Relaxed structures: GeSi3C3Sn

A uniaxial stress strained GeSi3C3Sn along [0001]. Positive strain is tensile. Indices refer to the conventional cell of the ordered crystal (P3m1). The atoms and the rest of the lattice relaxed, so that the only stress is the imposed one.

GeSi3C3Sn (P3m1), relaxed in PBEsol (Quantum ESPRESSO):
{"group": "P3m1", "cell": {"a": 3.347, "c": 22.947}, "sites": [["C", "1a", 0, 0, 0.2488], ["C", "1a", 0, 0, 0.7504], ["C", "1a", 0, 0, 0.9901], ["C", "1b", "1/3", "2/3", 0.6429], ["C", "1c", "2/3", "1/3", 0.3836], ["C", "1c", "2/3", "1/3", 0.8569], ["Ge", "1a", 0, 0, 0.5162], ["Ge", "1b", "1/3", "2/3", 0.1236], ["Si", "1a", 0, 0, 0.0706], ["Si", "1a", 0, 0, 0.6202], ["Si", "1a", 0, 0, 0.8328], ["Si", "1b", "1/3", "2/3", 0.2269], ["Si", "1b", "1/3", "2/3", 0.7264], ["Si", "1c", "2/3", "1/3", 0.4639], ["Sn", "1a", 0, 0, 0.346], ["Sn", "1c", "2/3", "1/3", 0.9527]]}

GeSi3C3Sn (P3m1), relaxed in rMS-RPBEl (VASP):
{"group": "P3m1", "cell": {"a": 3.385, "c": 22.915}, "sites": [["C", "1a", 0, 0, 0.2489], ["C", "1a", 0, 0, 0.7504], ["C", "1a", 0, 0, 0.9918], ["C", "1b", "1/3", "2/3", 0.6417], ["C", "1c", "2/3", "1/3", 0.3831], ["C", "1c", "2/3", "1/3", 0.8576], ["Ge", "1a", 0, 0, 0.5139], ["Ge", "1b", "1/3", "2/3", 0.1229], ["Si", "1a", 0, 0, 0.073], ["Si", "1a", 0, 0, 0.6178], ["Si", "1a", 0, 0, 0.8334], ["Si", "1b", "1/3", "2/3", 0.2261], ["Si", "1b", "1/3", "2/3", 0.7256], ["Si", "1c", "2/3", "1/3", 0.4645], ["Sn", "1a", 0, 0, 0.3464], ["Sn", "1c", "2/3", "1/3", 0.9547]]}

GeSi3C3Sn (P3m1), -1% uniaxial strain along [0001], relaxed in r2SCAN (VASP):
{"group": "P3m1", "cell": {"a": 3.386, "c": 22.541}, "sites": [["C", "1a", 0, 0, 0.2492], ["C", "1a", 0, 0, 0.7504], ["C", "1a", 0, 0, 0.9914], ["C", "1b", "1/3", "2/3", 0.6414], ["C", "1c", "2/3", "1/3", 0.3826], ["C", "1c", "2/3", "1/3", 0.858], ["Ge", "1a", 0, 0, 0.5136], ["Ge", "1b", "1/3", "2/3", 0.1219], ["Si", "1a", 0, 0, 0.0733], ["Si", "1a", 0, 0, 0.6177], ["Si", "1a", 0, 0, 0.8337], ["Si", "1b", "1/3", "2/3", 0.2259], ["Si", "1b", "1/3", "2/3", 0.7257], ["Si", "1c", "2/3", "1/3", 0.4649], ["Sn", "1a", 0, 0, 0.347], ["Sn", "1c", "2/3", "1/3", 0.9552]]}

GeSi3C3Sn (P3m1), -1% uniaxial strain along [0001], relaxed in PBEsol (Quantum ESPRESSO):
{"group": "P3m1", "cell": {"a": 3.36, "c": 22.717}, "sites": [["C", "1a", 0, 0, 0.2489], ["C", "1a", 0, 0, 0.7501], ["C", "1a", 0, 0, 0.9904], ["C", "1b", "1/3", "2/3", 0.6424], ["C", "1c", "2/3", "1/3", 0.3831], ["C", "1c", "2/3", "1/3", 0.8571], ["Ge", "1a", 0, 0, 0.5156], ["Ge", "1b", "1/3", "2/3", 0.1232], ["Si", "1a", 0, 0, 0.0715], ["Si", "1a", 0, 0, 0.6199], ["Si", "1a", 0, 0, 0.8331], ["Si", "1b", "1/3", "2/3", 0.2268], ["Si", "1b", "1/3", "2/3", 0.7263], ["Si", "1c", "2/3", "1/3", 0.4642], ["Sn", "1a", 0, 0, 0.3461], ["Sn", "1c", "2/3", "1/3", 0.9534]]}

GeSi3C3Sn (P3m1), -1% uniaxial strain along [0001], relaxed in rMS-RPBEl (VASP):
{"group": "P3m1", "cell": {"a": 3.394, "c": 22.686}, "sites": [["C", "1a", 0, 0, 0.2487], ["C", "1a", 0, 0, 0.7503], ["C", "1a", 0, 0, 0.9916], ["C", "1b", "1/3", "2/3", 0.6416], ["C", "1c", "2/3", "1/3", 0.3828], ["C", "1c", "2/3", "1/3", 0.8577], ["Ge", "1a", 0, 0, 0.5139], ["Ge", "1b", "1/3", "2/3", 0.1223], ["Si", "1a", 0, 0, 0.0733], ["Si", "1a", 0, 0, 0.618], ["Si", "1a", 0, 0, 0.8337], ["Si", "1b", "1/3", "2/3", 0.2259], ["Si", "1b", "1/3", "2/3", 0.7258], ["Si", "1c", "2/3", "1/3", 0.4649], ["Sn", "1a", 0, 0, 0.3465], ["Sn", "1c", "2/3", "1/3", 0.955]]}

GeSi3C3Sn (P3m1), -2% uniaxial strain along [0001], relaxed in r2SCAN (VASP):
{"group": "P3m1", "cell": {"a": 3.392, "c": 22.313}, "sites": [["C", "1a", 0, 0, 0.2491], ["C", "1a", 0, 0, 0.7501], ["C", "1a", 0, 0, 0.9912], ["C", "1b", "1/3", "2/3", 0.6411], ["C", "1c", "2/3", "1/3", 0.3823], ["C", "1c", "2/3", "1/3", 0.8579], ["Ge", "1a", 0, 0, 0.5136], ["Ge", "1b", "1/3", "2/3", 0.1219], ["Si", "1a", 0, 0, 0.0735], ["Si", "1a", 0, 0, 0.6179], ["Si", "1a", 0, 0, 0.8338], ["Si", "1b", "1/3", "2/3", 0.2261], ["Si", "1b", "1/3", "2/3", 0.7257], ["Si", "1c", "2/3", "1/3", 0.4651], ["Sn", "1a", 0, 0, 0.3471], ["Sn", "1c", "2/3", "1/3", 0.9554]]}

GeSi3C3Sn (P3m1), -2% uniaxial strain along [0001], relaxed in PBEsol (Quantum ESPRESSO):
{"group": "P3m1", "cell": {"a": 3.371, "c": 22.488}, "sites": [["C", "1a", 0, 0, 0.2488], ["C", "1a", 0, 0, 0.7498], ["C", "1a", 0, 0, 0.9904], ["C", "1b", "1/3", "2/3", 0.6419], ["C", "1c", "2/3", "1/3", 0.3826], ["C", "1c", "2/3", "1/3", 0.8571], ["Ge", "1a", 0, 0, 0.5153], ["Ge", "1b", "1/3", "2/3", 0.1228], ["Si", "1a", 0, 0, 0.0722], ["Si", "1a", 0, 0, 0.6197], ["Si", "1a", 0, 0, 0.8333], ["Si", "1b", "1/3", "2/3", 0.2268], ["Si", "1b", "1/3", "2/3", 0.7263], ["Si", "1c", "2/3", "1/3", 0.4646], ["Sn", "1a", 0, 0, 0.3464], ["Sn", "1c", "2/3", "1/3", 0.9539]]}

GeSi3C3Sn (P3m1), -2% uniaxial strain along [0001], relaxed in rMS-RPBEl (VASP):
{"group": "P3m1", "cell": {"a": 3.401, "c": 22.457}, "sites": [["C", "1a", 0, 0, 0.2488], ["C", "1a", 0, 0, 0.75], ["C", "1a", 0, 0, 0.9912], ["C", "1b", "1/3", "2/3", 0.6412], ["C", "1c", "2/3", "1/3", 0.3827], ["C", "1c", "2/3", "1/3", 0.8573], ["Ge", "1a", 0, 0, 0.5141], ["Ge", "1b", "1/3", "2/3", 0.1221], ["Si", "1a", 0, 0, 0.0734], ["Si", "1a", 0, 0, 0.6182], ["Si", "1a", 0, 0, 0.8337], ["Si", "1b", "1/3", "2/3", 0.2262], ["Si", "1b", "1/3", "2/3", 0.7258], ["Si", "1c", "2/3", "1/3", 0.4653], ["Sn", "1a", 0, 0, 0.3471], ["Sn", "1c", "2/3", "1/3", 0.955]]}

GeSi3C3Sn (P3m1), -3% uniaxial strain along [0001], relaxed in r2SCAN (VASP):
{"group": "P3m1", "cell": {"a": 3.398, "c": 22.086}, "sites": [["C", "1a", 0, 0, 0.2489], ["C", "1a", 0, 0, 0.7498], ["C", "1a", 0, 0, 0.991], ["C", "1b", "1/3", "2/3", 0.6408], ["C", "1c", "2/3", "1/3", 0.382], ["C", "1c", "2/3", "1/3", 0.8577], ["Ge", "1a", 0, 0, 0.5136], ["Ge", "1b", "1/3", "2/3", 0.1219], ["Si", "1a", 0, 0, 0.0738], ["Si", "1a", 0, 0, 0.6181], ["Si", "1a", 0, 0, 0.8339], ["Si", "1b", "1/3", "2/3", 0.2263], ["Si", "1b", "1/3", "2/3", 0.7258], ["Si", "1c", "2/3", "1/3", 0.4654], ["Sn", "1a", 0, 0, 0.3473], ["Sn", "1c", "2/3", "1/3", 0.9556]]}

GeSi3C3Sn (P3m1), -3% uniaxial strain along [0001], relaxed in PBEsol (Quantum ESPRESSO):
{"group": "P3m1", "cell": {"a": 3.38, "c": 22.258}, "sites": [["C", "1a", 0, 0, 0.2487], ["C", "1a", 0, 0, 0.7495], ["C", "1a", 0, 0, 0.9904], ["C", "1b", "1/3", "2/3", 0.6415], ["C", "1c", "2/3", "1/3", 0.3823], ["C", "1c", "2/3", "1/3", 0.857], ["Ge", "1a", 0, 0, 0.5151], ["Ge", "1b", "1/3", "2/3", 0.1225], ["Si", "1a", 0, 0, 0.0727], ["Si", "1a", 0, 0, 0.6198], ["Si", "1a", 0, 0, 0.8335], ["Si", "1b", "1/3", "2/3", 0.2268], ["Si", "1b", "1/3", "2/3", 0.7263], ["Si", "1c", "2/3", "1/3", 0.465], ["Sn", "1a", 0, 0, 0.3466], ["Sn", "1c", "2/3", "1/3", 0.9543]]}

GeSi3C3Sn (P3m1), -3% uniaxial strain along [0001], relaxed in rMS-RPBEl (VASP):
{"group": "P3m1", "cell": {"a": 3.408, "c": 22.228}, "sites": [["C", "1a", 0, 0, 0.2487], ["C", "1a", 0, 0, 0.7497], ["C", "1a", 0, 0, 0.991], ["C", "1b", "1/3", "2/3", 0.6409], ["C", "1c", "2/3", "1/3", 0.3823], ["C", "1c", "2/3", "1/3", 0.8572], ["Ge", "1a", 0, 0, 0.514], ["Ge", "1b", "1/3", "2/3", 0.1221], ["Si", "1a", 0, 0, 0.0737], ["Si", "1a", 0, 0, 0.6184], ["Si", "1a", 0, 0, 0.8338], ["Si", "1b", "1/3", "2/3", 0.2264], ["Si", "1b", "1/3", "2/3", 0.7259], ["Si", "1c", "2/3", "1/3", 0.4655], ["Sn", "1a", 0, 0, 0.3472], ["Sn", "1c", "2/3", "1/3", 0.9552]]}

GeSi3C3Sn (P3m1), -3% uniaxial strain along [0001], other dimensions held, relaxed in r2SCAN (VASP):
{"group": "P3m1", "cell": {"a": 3.38, "c": 22.086}, "sites": [["C", "1a", 0, 0, 0.2489], ["C", "1a", 0, 0, 0.7498], ["C", "1a", 0, 0, 0.991], ["C", "1b", "1/3", "2/3", 0.6409], ["C", "1c", "2/3", "1/3", 0.3821], ["C", "1c", "2/3", "1/3", 0.8577], ["Ge", "1a", 0, 0, 0.5138], ["Ge", "1b", "1/3", "2/3", 0.1221], ["Si", "1a", 0, 0, 0.0737], ["Si", "1a", 0, 0, 0.6182], ["Si", "1a", 0, 0, 0.8339], ["Si", "1b", "1/3", "2/3", 0.2263], ["Si", "1b", "1/3", "2/3", 0.7258], ["Si", "1c", "2/3", "1/3", 0.4653], ["Sn", "1a", 0, 0, 0.3472], ["Sn", "1c", "2/3", "1/3", 0.9554]]}

GeSi3C3Sn (P3m1), -3% uniaxial strain along [0001], other dimensions held, relaxed in PBEsol (Quantum ESPRESSO):
{"group": "P3m1", "cell": {"a": 3.347, "c": 22.258}, "sites": [["C", "1a", 0, 0, 0.2486], ["C", "1a", 0, 0, 0.7495], ["C", "1a", 0, 0, 0.9902], ["C", "1b", "1/3", "2/3", 0.6417], ["C", "1c", "2/3", "1/3", 0.3826], ["C", "1c", "2/3", "1/3", 0.8567], ["Ge", "1a", 0, 0, 0.5159], ["Ge", "1b", "1/3", "2/3", 0.1232], ["Si", "1a", 0, 0, 0.0722], ["Si", "1a", 0, 0, 0.6203], ["Si", "1a", 0, 0, 0.8332], ["Si", "1b", "1/3", "2/3", 0.2271], ["Si", "1b", "1/3", "2/3", 0.7265], ["Si", "1c", "2/3", "1/3", 0.4647], ["Sn", "1a", 0, 0, 0.3462], ["Sn", "1c", "2/3", "1/3", 0.9536]]}

GeSi3C3Sn (P3m1), -3% uniaxial strain along [0001], other dimensions held, relaxed in rMS-RPBEl (VASP):
{"group": "P3m1", "cell": {"a": 3.385, "c": 22.228}, "sites": [["C", "1a", 0, 0, 0.2486], ["C", "1a", 0, 0, 0.7497], ["C", "1a", 0, 0, 0.991], ["C", "1b", "1/3", "2/3", 0.641], ["C", "1c", "2/3", "1/3", 0.3824], ["C", "1c", "2/3", "1/3", 0.8571], ["Ge", "1a", 0, 0, 0.5143], ["Ge", "1b", "1/3", "2/3", 0.1224], ["Si", "1a", 0, 0, 0.0735], ["Si", "1a", 0, 0, 0.6185], ["Si", "1a", 0, 0, 0.8338], ["Si", "1b", "1/3", "2/3", 0.2264], ["Si", "1b", "1/3", "2/3", 0.726], ["Si", "1c", "2/3", "1/3", 0.4653], ["Sn", "1a", 0, 0, 0.3469], ["Sn", "1c", "2/3", "1/3", 0.9549]]}
